Relaxed structures: WMo3

In WMo3, every W atom was replaced by Ag or Ta. Each began in the structure of WMo3, and the atoms and the lattice relaxed within its symmetry.

WMo3 (P4/mmm), relaxed in PBEsol (VASP):
{"group": "P4/mmm", "cell": {"a": 3.137, "c": 6.276}, "sites": [["Mo", "1d", 0.5, 0.5, 0.5], ["Mo", "2g", 0, 0, 0.2508], ["W", "1c", 0.5, 0.5, 0]]}

AgMo3 (P4/mmm), unstable to distortion according to a learned potential, relaxed in PBE (SIESTA):
{"group": "P4/mmm", "cell": {"a": 3.299, "c": 6.043}, "sites": [["Ag", "1c", 0.5, 0.5, 0], ["Mo", "1d", 0.5, 0.5, 0.5], ["Mo", "2g", 0, 0, 0.2759]]}

TaMo3 (P4/mmm), relaxed in PBEsol (VASP):
{"group": "P4/mmm", "cell": {"a": 3.163, "c": 6.334}, "sites": [["Mo", "1d", 0.5, 0.5, 0.5], ["Mo", "2g", 0, 0, 0.2555], ["Ta", "1c", 0.5, 0.5, 0]]}

TaMo3 (P4/mmm), held on the lattice of WMo3, relaxed in PBEsol (VASP):
{"group": "P4/mmm", "cell": {"a": 3.137, "c": 6.276}, "sites": [["Mo", "1d", 0.5, 0.5, 0.5], ["Mo", "2g", 0, 0, 0.2553], ["Ta", "1c", 0.5, 0.5, 0]]}
